Crystal record: Bi3RuSc2O9 (P-3m1)

This crystal was built from Bi3RuFe2O9 (P-3m1; itself made from BiFeO3 by substitution) by replacing Fe by Sc.

r2SCAN: meta-GGA DFT (our DFT code), gave the structure
PBEsol: plane-wave DFT (our DFT code), relaxed for itself
SevenNet-l3i5: machine-learned potential, relaxed for itself

Computing times, on virtual CPUs of a shared AMD EPYC server
Method | k-points | One run
r2SCAN (our DFT code) | 6×6×4 | 1.7 min on 1 CPU
r2SCAN (GPAW) | 6×6×4 | not given
PBEsol (our DFT code) | 6×6×4 | 52 s on 1 CPU
r2SCAN (our DFT code, second run) | 6×6×4 | 74 s on 1 CPU
HSE06 (VASP) | 4×4×3 | not given
SevenNet-l3i5 | n/a | under 1 s on 1 CPU
PBEsol+DMFT (w2dynamics) | 8×8×6 | not given
One run is the wall time to compute the 15-atom cell from scratch, at fixed geometry with those k-points, plus any analysis of its bands, orbitals and charges, which differs between methods. DMFT's k-points and times are for primitive cells, which can have fewer atoms, and one run covers its bands and all the iterations of its loop.

A machine-learned potential finds that this structure, once disturbed, distorts and gains at least 149 meV per atom. r2SCAN tends to overstate a metal's moments. The density of states is a broadened average over interpolated bands, and can be 20% or more from the value at the Fermi level itself. The spins were started parallel, and another order may lie lower.

The crystal is trigonal (P-3m1). Its primitive cell in POSCAR format:
Bi3RuSc2O9
1.0
5.7018 0 0
-2.8509 4.9379 0
0 0 7.0183
O Sc Ru Bi
9 2 1 3
Direct
0.3048 0.1524 0.1789
0.8476 0.1524 0.1789
0.8476 0.6952 0.1789
0 0.5 0.5
0.5 0.5 0.5
0.5 0 0.5
0.6952 0.8476 0.8211
0.1524 0.8476 0.8211
0.1524 0.3048 0.8211
0.6667 0.3333 0.2977
0.3333 0.6667 0.7023
0 0 0
0.6667 0.3333 0.7497
0.3333 0.6667 0.2503
0 0 0.5

At 0 K, PBEsol finds it unstable, with imaginary vibration at the zone centre (down to 201i cm⁻¹).

Method | Formation energy (eV/atom) | Spin moment per atom (μB) | Volume per atom (Å³) | Density of states within 0.4 eV of E_F (states/eV per atom)
r2SCAN | −1.830 | 0.09 | 13.17 | 0.28
PBEsol | −1.764 | 0.08 | 12.94 | 0.34
SevenNet-l3i5 | n/a | n/a | 13.50 | n/a

It has no band gap in r2SCAN. The hybrid HSE03 in our DFT code has no result, as its electronic state failed the program's own checks. The hybrid HSE06 in our DFT code has no result, as its electronic state failed the program's own checks. Dynamical mean-field theory (PBEsol+DMFT in w2dynamics; U = 4.8 eV and J = 0.62 eV on Ru d; a static U of 8 eV on O p) describes the paramagnet at 600 K. Such results depend on U and J, and some true Mott insulators stay metals. The paramagnet is a bad metal, in which d electrons of Ru scatter too strongly to form quasiparticles, so it has no mass enhancement. It has unscreened d moments of up to 0.9 μB.